Relaxed structures: Co3Ag3Sn2

Biaxial strain was applied to Co3Ag3Sn2 in the (100) plane. Positive strain is tensile. Indices refer to the conventional cell of the ordered crystal (Pmm2). The atoms and the rest of the lattice relaxed, so that the only stress is the imposed one.

Co3Ag3Sn2 (Pmm2), -2% biaxial strain in the (100) plane, spin-polarized, relaxed in PBE (VASP):
{"group": "Pmm2", "cell": {"a": 4.564, "b": 5.644, "c": 5.004}, "sites": [["Ag", "1c", 0.5, 0, 0.6843], ["Ag", "2g", 0, 0.2561, 0.8442], ["Co", "1b", 0, 0.5, 0.322], ["Co", "2h", 0.5, 0.2875, 0.1712], ["Sn", "1a", 0, 0, 0.3175], ["Sn", "1d", 0.5, 0.5, 0.6455]]}

Co3Ag3Sn2 (Pmm2), -1% biaxial strain in the (100) plane, spin-polarized, relaxed in PBE (VASP):
{"group": "Pmm2", "cell": {"a": 4.52, "b": 5.701, "c": 5.055}, "sites": [["Ag", "1c", 0.5, 0, 0.6835], ["Ag", "2g", 0, 0.2562, 0.8456], ["Co", "1b", 0, 0.5, 0.3198], ["Co", "2h", 0.5, 0.2912, 0.1723], ["Sn", "1a", 0, 0, 0.3159], ["Sn", "1d", 0.5, 0.5, 0.6449]]}

Co3Ag3Sn2 (Pmm2), +1% biaxial strain in the (100) plane, spin-polarized, relaxed in PBE (VASP):
{"group": "Pmm2", "cell": {"a": 4.433, "b": 5.817, "c": 5.157}, "sites": [["Ag", "1c", 0.5, 0, 0.6792], ["Ag", "2g", 0, 0.2565, 0.8491], ["Co", "1b", 0, 0.5, 0.3159], ["Co", "2h", 0.5, 0.2969, 0.1757], ["Sn", "1a", 0, 0, 0.3122], ["Sn", "1d", 0.5, 0.5, 0.643]]}

Co3Ag3Sn2 (Pmm2), +2% biaxial strain in the (100) plane, spin-polarized, relaxed in PBE (VASP):
{"group": "Pmm2", "cell": {"a": 4.388, "b": 5.874, "c": 5.208}, "sites": [["Ag", "1c", 0.5, 0, 0.6755], ["Ag", "2g", 0, 0.2567, 0.8513], ["Co", "1b", 0, 0.5, 0.3144], ["Co", "2h", 0.5, 0.2991, 0.1779], ["Sn", "1a", 0, 0, 0.31], ["Sn", "1d", 0.5, 0.5, 0.6418]]}

Co3Ag3Sn2 (Pmm2), +2% biaxial strain in the (100) plane, other dimensions held, spin-polarized, relaxed in PBE (VASP):
{"group": "Pmm2", "cell": {"a": 4.476, "b": 5.874, "c": 5.208}, "sites": [["Ag", "1c", 0.5, 0, 0.6801], ["Ag", "2g", 0, 0.2565, 0.8499], ["Co", "1b", 0, 0.5, 0.3143], ["Co", "2h", 0.5, 0.3011, 0.1755], ["Sn", "1a", 0, 0, 0.3121], ["Sn", "1d", 0.5, 0.5, 0.6428]]}
